Relaxed structures: TiTaAl2

In TiTaAl2, every Ta atom was replaced by Nb, Mo or W. Each began in the structure of TiTaAl2, and the atoms and the lattice relaxed within its symmetry.

TiTaAl2 (P4/mmm), relaxed in PBE (GPAW):
{"group": "P4/mmm", "cell": {"a": 2.837, "c": 8.225}, "sites": [["Al", "2g", 0, 0, 0.2528], ["Ta", "1c", 0.5, 0.5, 0], ["Ti", "1d", 0.5, 0.5, 0.5]]}

TiTaAl2 (P4/mmm), relaxed in BLYP (VASP):
{"group": "P4/mmm", "cell": {"a": 2.863, "c": 8.323}, "sites": [["Al", "2g", 0, 0, 0.2531], ["Ta", "1c", 0.5, 0.5, 0], ["Ti", "1d", 0.5, 0.5, 0.5]]}

TiTaAl2 (P4/mmm), relaxed in r2SCAN+rVV10 (VASP):
{"group": "P4/mmm", "cell": {"a": 2.819, "c": 8.178}, "sites": [["Al", "2g", 0, 0, 0.2528], ["Ta", "1c", 0.5, 0.5, 0], ["Ti", "1d", 0.5, 0.5, 0.5]]}

TiNbAl2 (P4/mmm), relaxed in BLYP (VASP):
{"group": "P4/mmm", "cell": {"a": 2.87, "c": 8.323}, "sites": [["Al", "2g", 0, 0, 0.254], ["Nb", "1c", 0.5, 0.5, 0], ["Ti", "1d", 0.5, 0.5, 0.5]]}

TiNbAl2 (P4/mmm), relaxed in r2SCAN+rVV10 (VASP):
{"group": "P4/mmm", "cell": {"a": 2.821, "c": 8.183}, "sites": [["Al", "2g", 0, 0, 0.2534], ["Nb", "1c", 0.5, 0.5, 0], ["Ti", "1d", 0.5, 0.5, 0.5]]}

TiMoAl2 (P4/mmm), unstable to distortion according to a learned potential, relaxed in BLYP (VASP):
{"group": "P4/mmm", "cell": {"a": 2.789, "c": 8.358}, "sites": [["Al", "2g", 0, 0, 0.2473], ["Mo", "1c", 0.5, 0.5, 0], ["Ti", "1d", 0.5, 0.5, 0.5]]}

TiMoAl2 (P4/mmm), unstable to distortion according to a learned potential, relaxed in r2SCAN+rVV10 (VASP):
{"group": "P4/mmm", "cell": {"a": 2.748, "c": 8.201}, "sites": [["Al", "2g", 0, 0, 0.247], ["Mo", "1c", 0.5, 0.5, 0], ["Ti", "1d", 0.5, 0.5, 0.5]]}

TiWAl2 (P4/mmm), unstable to distortion according to a learned potential, relaxed in BLYP (VASP):
{"group": "P4/mmm", "cell": {"a": 2.788, "c": 8.386}, "sites": [["Al", "2g", 0, 0, 0.2478], ["Ti", "1d", 0.5, 0.5, 0.5], ["W", "1c", 0.5, 0.5, 0]]}

TiWAl2 (P4/mmm), unstable to distortion according to a learned potential, relaxed in r2SCAN+rVV10 (VASP):
{"group": "P4/mmm", "cell": {"a": 2.749, "c": 8.222}, "sites": [["Al", "2g", 0, 0, 0.2474], ["Ti", "1d", 0.5, 0.5, 0.5], ["W", "1c", 0.5, 0.5, 0]]}
